Relaxed structures: Ba2PbTi3O9

In Ba2PbTi3O9, every Ti atom was replaced by Zr, Nb, Sn or Hf. Each began in the structure of Ba2PbTi3O9, and the atoms and the lattice relaxed within its symmetry.

Ba2PbZr3O9 (P4/mmm), held on the lattice of Ba2PbTi3O9, relaxed in PBEsol:
{"group": "P4/mmm", "cell": {"a": 3.955, "c": 11.85}, "sites": [["Ba", "2h", 0.5, 0.5, 0.1675], ["O", "1b", 0, 0, 0.5], ["O", "2f", 0, 0.5, 0], ["O", "2g", 0, 0, 0.1673], ["O", "4i", 0, 0.5, 0.3339], ["Pb", "1d", 0.5, 0.5, 0.5], ["Zr", "1a", 0, 0, 0], ["Zr", "2g", 0, 0, 0.3349]]}
